Relaxed structures: SrTa2O6

The crystal structure of SrTa2O6 was changed from P4/mmm to C2/m or P-31m. The composition was held, and the atoms and the lattice relaxed within each structure's symmetry.

SrTa2O6 (P4/mmm), relaxed in MS0 (VASP):
{"group": "P4/mmm", "cell": {"a": 3.936, "c": 7.98}, "sites": [["O", "1c", 0.5, 0.5, 0], ["O", "1d", 0.5, 0.5, 0.5], ["O", "4i", 0, 0.5, 0.2344], ["Sr", "1a", 0, 0, 0], ["Ta", "2h", 0.5, 0.5, 0.261]]}

SrTa2O6 (P4/mmm), relaxed in LDA (SIESTA):
{"group": "P4/mmm", "cell": {"a": 3.891, "c": 7.884}, "sites": [["O", "1c", 0.5, 0.5, 0], ["O", "1d", 0.5, 0.5, 0.5], ["O", "4i", 0, 0.5, 0.2315], ["Sr", "1a", 0, 0, 0], ["Ta", "2h", 0.5, 0.5, 0.2597]]}

SrTa2O6 (C2/m), relaxed in r2SCAN (VASP):
{"group": "C2/m", "cell": {"a": 10.006, "b": 3.87, "c": 7.571, "beta": 114.86}, "sites": [["O", "4i", 0.0127, 0, 0.6752], ["O", "4i", 0.1743, 0.5, 0.1393], ["O", "4i", 0.1994, 0.5, 0.5634], ["Sr", "2a", 0, 0, 0], ["Ta", "4i", 0.176, 0, 0.6169]]}

SrTa2O6 (C2/m), relaxed in LDA (SIESTA):
{"group": "C2/m", "cell": {"a": 9.832, "b": 3.82, "c": 7.409, "beta": 115.01}, "sites": [["O", "4i", 0.0099, 0, 0.6751], ["O", "4i", 0.1731, 0.5, 0.1314], ["O", "4i", 0.2004, 0.5, 0.5651], ["Sr", "2a", 0, 0, 0], ["Ta", "4i", 0.1763, 0, 0.619]]}

SrTa2O6 (P-31m), relaxed in r2SCAN (VASP):
{"group": "P-31m", "cell": {"a": 5.326, "c": 5.309}, "sites": [["O", "6k", 0, 0.3814, 0.2932], ["Sr", "1a", 0, 0, 0], ["Ta", "2d", "1/3", "2/3", 0.5]]}

SrTa2O6 (P-31m), relaxed in LDA (SIESTA):
{"group": "P-31m", "cell": {"a": 5.263, "c": 5.129}, "sites": [["O", "6k", 0, 0.3818, 0.2872], ["Sr", "1a", 0, 0, 0], ["Ta", "2d", "1/3", "2/3", 0.5]]}
